Magnetic moments of LaNiAs (P63/mmc)

The starting structure is Materials Project mp-1211387.

VASP relaxed the atoms and the lattice in PBE, with PBE PAW potentials (Ni_pv, As, La), a 520 eV cutoff, Gaussian smearing of 0.1 eV and 7×7×2 k-points along the computed cell's own vectors. The spins are collinear and spin–orbit coupling is left out, so no moment has an orbital part. An atom's moment is the part within a sphere round it, so the atoms' moments needn't add up to the cell's.

Computing times, on virtual CPUs of a shared Intel Xeon server
Method | k-points | Work | Runs | Total CPU time
PBE (VASP) | 7×7×2 | 1 cell of 12 atoms, relaxed | 7 | 30 h
A total includes any relaxation, mostly from another method's geometry, and further runs for band edges, spin states, other properties or references, whose cells and meshes can differ.

The PBE formation energy is against the pure elements, each relaxed by the same method, and has no fitted corrections. In a test on known compounds, such values lay typically 0.05 eV per atom from measured enthalpies, and over 0.18 in one case of ten. It doesn't show whether the crystal is stable against other compounds.

Property | Method and value
Net spin moment of the 12-atom cell | PBE gives 0.00 μB
Formation energy | PBE gives −1.075 eV/atom
Volume | PBE gives 20.67 Å³ per atom

In PBE the state given has no atom with a moment of 0.1 μB or more, and no gap or one of under 0.1 eV. Its spins started with sizes of 1.5 μB on Ni. The crystal was first relaxed from a start with parallel spins, and two other patterns of signs were then tried at that geometry. Both ended with much the same moments as the first. An order that wasn't tried may lie lower. The relaxation kept the symmetry of the atoms and their starting spins. Any distortions of under 0.02 Å were then averaged out.

The crystal is hexagonal, P63/mmc (No. 194), with a = 4.186 Å, c = 16.342 Å. These and the sites are of the conventional cell, and the computed one has 12 atoms.

Element | Site | Position | Spin moment in PBE (μB)
Ni | 4f | 1/3, 2/3, 0.1261 | 0.00
As | 4f | 2/3, 1/3, 0.1240 | 0.00
La | 2b | 0, 0, 1/4 | 0.00
La | 2a | 0, 0, 0 | 0.00

The measured lattice constant a is 4.162 Å (Jeitschko et al., 2001), while PBE gives 4.186 Å. The measured lattice constant c is 16.361 Å (Jeitschko et al., 2001), while PBE gives 16.342 Å.